Relaxed structures: BeZn3Se2Te2

Hydrostatic pressure was applied to BeZn3Se2Te2. The atoms and the lattice relaxed at each pressure.

BeZn3Se2Te2 (Pmm2), relaxed in r2SCAN-L (VASP):
{"group": "Pmm2", "cell": {"a": 4.079, "b": 4.095, "c": 11.582}, "sites": [["Be", "1a", 0, 0, 0.4814], ["Se", "1b", 0, 0.5, 0.1397], ["Se", "1c", 0.5, 0, 0.3813], ["Te", "1b", 0, 0.5, 0.599], ["Te", "1c", 0.5, 0, 0.8791], ["Zn", "1a", 0, 0, 0.0194], ["Zn", "1d", 0.5, 0.5, 0.2604], ["Zn", "1d", 0.5, 0.5, 0.7399]]}

BeZn3Se2Te2 (Pmm2), at 1.5 GPa, relaxed in r2SCAN (our DFT code):
{"group": "Pmm2", "cell": {"a": 4.045, "b": 4.058, "c": 11.462}, "sites": [["Be", "1a", 0, 0, 0.4808], ["Se", "1b", 0, 0.5, 0.1397], ["Se", "1c", 0.5, 0, 0.3808], ["Te", "1b", 0, 0.5, 0.5993], ["Te", "1c", 0.5, 0, 0.8794], ["Zn", "1a", 0, 0, 0.0197], ["Zn", "1d", 0.5, 0.5, 0.2601], ["Zn", "1d", 0.5, 0.5, 0.7401]]}

BeZn3Se2Te2 (Pmm2), at 1.5 GPa, relaxed in PBEsol (our DFT code):
{"group": "Pmm2", "cell": {"a": 4.017, "b": 4.03, "c": 11.379}, "sites": [["Be", "1a", 0, 0, 0.4807], ["Se", "1b", 0, 0.5, 0.1398], ["Se", "1c", 0.5, 0, 0.3817], ["Te", "1b", 0, 0.5, 0.5987], ["Te", "1c", 0.5, 0, 0.879], ["Zn", "1a", 0, 0, 0.0197], ["Zn", "1d", 0.5, 0.5, 0.2606], ["Zn", "1d", 0.5, 0.5, 0.7398]]}

BeZn3Se2Te2 (Pmm2), at 1.5 GPa, relaxed in r2SCAN-L (VASP):
{"group": "Pmm2", "cell": {"a": 4.043, "b": 4.059, "c": 11.485}, "sites": [["Be", "1a", 0, 0, 0.4812], ["Se", "1b", 0, 0.5, 0.1398], ["Se", "1c", 0.5, 0, 0.3816], ["Te", "1b", 0, 0.5, 0.5988], ["Te", "1c", 0.5, 0, 0.879], ["Zn", "1a", 0, 0, 0.0193], ["Zn", "1d", 0.5, 0.5, 0.2605], ["Zn", "1d", 0.5, 0.5, 0.7398]]}

BeZn3Se2Te2 (Pmm2), at 3 GPa, relaxed in r2SCAN (our DFT code):
{"group": "Pmm2", "cell": {"a": 4.016, "b": 4.029, "c": 11.378}, "sites": [["Be", "1a", 0, 0, 0.4806], ["Se", "1b", 0, 0.5, 0.1399], ["Se", "1c", 0.5, 0, 0.381], ["Te", "1b", 0, 0.5, 0.599], ["Te", "1c", 0.5, 0, 0.8793], ["Zn", "1a", 0, 0, 0.0199], ["Zn", "1d", 0.5, 0.5, 0.2603], ["Zn", "1d", 0.5, 0.5, 0.74]]}

BeZn3Se2Te2 (Pmm2), at 3 GPa, relaxed in PBEsol (our DFT code):
{"group": "Pmm2", "cell": {"a": 3.988, "b": 4.002, "c": 11.295}, "sites": [["Be", "1a", 0, 0, 0.4805], ["Se", "1b", 0, 0.5, 0.1399], ["Se", "1c", 0.5, 0, 0.3819], ["Te", "1b", 0, 0.5, 0.5984], ["Te", "1c", 0.5, 0, 0.879], ["Zn", "1a", 0, 0, 0.0199], ["Zn", "1d", 0.5, 0.5, 0.2607], ["Zn", "1d", 0.5, 0.5, 0.7396]]}

BeZn3Se2Te2 (Pmm2), at 3 GPa, relaxed in r2SCAN-L (VASP):
{"group": "Pmm2", "cell": {"a": 4.013, "b": 4.029, "c": 11.399}, "sites": [["Be", "1a", 0, 0, 0.481], ["Se", "1b", 0, 0.5, 0.1399], ["Se", "1c", 0.5, 0, 0.3819], ["Te", "1b", 0, 0.5, 0.5984], ["Te", "1c", 0.5, 0, 0.8789], ["Zn", "1a", 0, 0, 0.0194], ["Zn", "1d", 0.5, 0.5, 0.2609], ["Zn", "1d", 0.5, 0.5, 0.7396]]}

BeZn3Se2Te2 (Pmm2), at 4.5 GPa, relaxed in r2SCAN (our DFT code):
{"group": "Pmm2", "cell": {"a": 3.989, "b": 4.003, "c": 11.302}, "sites": [["Be", "1a", 0, 0, 0.4804], ["Se", "1b", 0, 0.5, 0.14], ["Se", "1c", 0.5, 0, 0.3813], ["Te", "1b", 0, 0.5, 0.5987], ["Te", "1c", 0.5, 0, 0.8793], ["Zn", "1a", 0, 0, 0.0201], ["Zn", "1d", 0.5, 0.5, 0.2604], ["Zn", "1d", 0.5, 0.5, 0.7399]]}

BeZn3Se2Te2 (Pmm2), at 4.5 GPa, relaxed in PBEsol (our DFT code):
{"group": "Pmm2", "cell": {"a": 3.961, "b": 3.976, "c": 11.219}, "sites": [["Be", "1a", 0, 0, 0.4802], ["Se", "1b", 0, 0.5, 0.1401], ["Se", "1c", 0.5, 0, 0.3822], ["Te", "1b", 0, 0.5, 0.5981], ["Te", "1c", 0.5, 0, 0.879], ["Zn", "1a", 0, 0, 0.0201], ["Zn", "1d", 0.5, 0.5, 0.2609], ["Zn", "1d", 0.5, 0.5, 0.7395]]}

BeZn3Se2Te2 (Pmm2), at 4.5 GPa, relaxed in r2SCAN-L (VASP):
{"group": "Pmm2", "cell": {"a": 3.988, "b": 4.003, "c": 11.322}, "sites": [["Be", "1a", 0, 0, 0.4807], ["Se", "1b", 0, 0.5, 0.1401], ["Se", "1c", 0.5, 0, 0.3821], ["Te", "1b", 0, 0.5, 0.5981], ["Te", "1c", 0.5, 0, 0.8789], ["Zn", "1a", 0, 0, 0.0197], ["Zn", "1d", 0.5, 0.5, 0.2611], ["Zn", "1d", 0.5, 0.5, 0.7393]]}
